Crystal record: Mg2Cu3In (Cmmm)

This crystal was modelled from Mg2Rh3In (Cmmm) by replacing Rh by Cu.

Method
The geometry is from PBEsol (our DFT code, 420 eV cutoff) under symmetry constraints. Values from the hybrid HSE06 (our DFT code), the machine-learned potential PET-OMat-S and BEEF-vdW (VASP) follow a separate relaxation.

Computing times, on virtual CPUs of a shared AMD EPYC server
Method | k-points | One run
PBEsol (our DFT code) | 9×9×12 | 65 s on 1 CPU
BEEF-vdW (VASP) | 9×9×12 | not given
r2SCAN (our DFT code) | 9×9×12 | 54 s on 1 CPU
HSE06 (our DFT code) | 7×7×10 | 47 s on 6 CPUs
PET-OMat-S | n/a | under 1 s on 1 CPU
One run is the wall time to compute the 6-atom cell from scratch, at fixed geometry with those k-points, plus any analysis of its bands, orbitals and charges, which differs between methods.

PBEsol: This metal's shear constants change too much with the k-mesh or smearing to give. HSE06 tends to make a metal's bands too wide and its moments too large, so a GGA is often nearer to measurement. BEEF-vdW is a GGA with nonlocal correlation for dispersion forces, fitted with surface chemistry in mind. The density of states is a broadened average over interpolated bands, and can be 20% or more from the value at the Fermi level itself.

Structure
Orthorhombic, Cmmm (No. 65), with a = 4.286 Å, b = 12.837 Å, c = 3.347 Å
Mg 4i (0, 0.3333, 0)
Cu 2c (0, 1/2, 1/2), 4j (0, 0.1710, 1/2)
In 2a (0, 0, 0)

Properties
Property | PBEsol | HSE06 | PET-OMat-S | BEEF-vdW
Formation energy (eV/atom) | −0.052 | −0.113 | −0.067 | −0.071
Volume per atom (Å³) | 15.34 | 15.99 | 15.94 | 16.51
Bulk modulus (GPa) | 87 | 76 | 75 | n/a
Density of states at E_F (states/eV per atom) | 0.22 | 0.17 | n/a | 0.24
Highest phonon at Γ (cm⁻¹) | 290 | 270 | 278 | n/a

It has no band gap in PBEsol. It has none in HSE06 either.

Stability
At 0 K, PBEsol finds no imaginary vibration at the zone centre.